Crystal record: Ta2HfVN4 (P4mm)

Ta2HfVN4 was derived from Ta2NbVN4 (P4mm; itself made from NbN by substitution) by replacing Nb by Hf.

Our DFT code relaxed the cell in r2SCAN, with our DFT code's soft PAW datasets, plane waves to 500 eV, Gaussian smearing of 0.1 eV. That geometry also served for the hybrid HSE06 (our DFT code). A copy was also relaxed with PBEsol (our DFT code).

Computing times, on virtual CPUs of a shared AMD EPYC server
Method | k-points | One run
r2SCAN (our DFT code) | 12×12×4 | 62 s on 1 CPU
r2SCAN (VASP) | 12×12×4 | not given
PBEsol (our DFT code) | 12×12×4 | 40 s on 1 CPU
r2SCAN+rVV10 (our DFT code) | 12×12×4 | 43 s on 1 CPU
HSE06 (our DFT code) | 10×10×3 | 50 s on 4 CPUs
PBEsol+DMFT (w2dynamics) | 16×16×6 | not given
One run is the wall time to compute the 8-atom cell from scratch, at fixed geometry with those k-points, plus any analysis of its bands, orbitals and charges, which differs between methods. DMFT's k-points and times are for primitive cells, which can have fewer atoms, and one run covers its bands and all the iterations of its loop.

A machine-learned potential finds that this structure, once disturbed, distorts and gains at least 34 meV per atom. HSE06 tends to make a metal's bands too wide and its moments too large, so a GGA is often nearer to measurement. The density of states is a broadened average over interpolated bands, and can be 20% or more from the value at the Fermi level itself.

The crystal is tetragonal, P4mm (No. 99), with a = 3.060 Å, c = 8.979 Å. Its sites are N 1a (0, 0, 0.980), 1b (1/2, 1/2, 0.266), 1a (0, 0, 0.493), 1b (1/2, 1/2, 0.759); V 1b (1/2, 1/2, 0.515); Hf 1a (0, 0, 0.252); Ta 1a (0, 0, 0.723), 1b (1/2, 1/2, 0.013).

At 0 K, PBEsol finds no imaginary vibration at the zone centre, though the machine-learned potential MACE-MPA-0 finds it unstable, with imaginary vibration in a supercell of 32 atoms (down to 72i cm⁻¹).

Property | Method and value
Formation energy (eV/atom) | r2SCAN gives −1.245, PBEsol gives −1.259
Volume per atom (Å³) | r2SCAN gives 10.51, PBEsol gives 10.32
Bulk modulus (GPa) | PBEsol gives 320
Density of states at E_F (states/eV per atom) | r2SCAN gives 0.46, HSE06 gives 0.36, PBEsol gives 0.58
Shear modulus (GPa) | PBEsol gives 131
Debye temperature from elasticity (K) | PBEsol gives 486

It has no band gap in r2SCAN, and the states at the Fermi level are mainly V d and Ta d. It has none in HSE06 either. The hybrid M06-SX in the program VASP has no result, as it failed a test of convergence. Dynamical mean-field theory (PBEsol+DMFT in w2dynamics; U = 5.8 eV and J = 0.64 eV on V d; a static U of 6 eV on N p) describes the paramagnet at 600 K. Such results depend on U and J, and some true Mott insulators stay metals. The paramagnet is a metal whose quasiparticles are damped, so its mass enhancement is rough. It has a mass enhancement of 1.9 and unscreened d moments of up to 1.0 μB.